ScInSb2S6 (R3m)

ScInSb2S6 was built from ScBiSb2Te6 (R3m; itself made from BiSb3Te6 by substitution) by replacing Bi by In, then replacing Te by S.

Structure relaxed by r2SCAN+rVV10 in our DFT code. Also run on that structure: the hybrid HSE06 (our DFT code). Relaxed separately: rVV10 (our DFT code).

Computing times, on virtual CPUs of a shared AMD EPYC server
Method | k-points | One run
r2SCAN+rVV10 (our DFT code) | 7×7×7 | 1.8 min on 1 CPU
rVV10 (our DFT code) | 7×7×7 | 65 s on 1 CPU
LAK (VASP) | 7×7×7 | not given
HSE06 (our DFT code) | 4×4×4 | 71 s on 2 CPUs
One run is the wall time to compute the 10-atom cell from scratch, at fixed geometry with those k-points, plus any analysis of its bands, orbitals and charges, which differs between methods.

Spin-orbit coupling is left out of the properties listed below, though the crystal holds Sb. The formation energy's elemental references include the S8 molecule.

The crystal is trigonal (R3m). Its primitive cell in extended XYZ format, in Å:
10
Lattice="-3.8196 0 0 1.9098 -3.3079 0 1.9098 1.1026 18.3356" pbc="T T T"
Sc 0 0 10.902
Sb 0 0 16.498
Sb 0 -2.205 1.835
S -1.91 -1.103 3.3
S 0 -2.205 12.059
S 0 0 6.219
S 1.91 -1.103 15.041
S 0 0 0.008
S 1.91 -1.103 9.225
In 0 -2.205 7.423

At 0 K, r2SCAN+rVV10 finds no imaginary vibration at the zone centre, though rVV10 finds a vibration that is very soft or unstable.

Property | Method and value
Band gap (eV) | r2SCAN+rVV10 gives 0.82, HSE06 gives 1.16, rVV10 gives 0.70
Formation energy (eV/atom) | r2SCAN+rVV10 gives −0.903, rVV10 gives −0.832
Volume per atom (Å³) | r2SCAN+rVV10 gives 23.17, rVV10 gives 23.85
Harmonic-mean electron mass (m_e) | r2SCAN+rVV10 gives 0.685
Harmonic-mean hole mass (m_e) | r2SCAN+rVV10 gives 0.68, rVV10 gives 0.69
Highest TO phonon at Γ (cm⁻¹) | r2SCAN+rVV10 gives 338, rVV10 gives 310

In r2SCAN+rVV10 the gap is indirect; the valence edge is mainly S p and Sb s; the conduction edge is mainly In s and S p.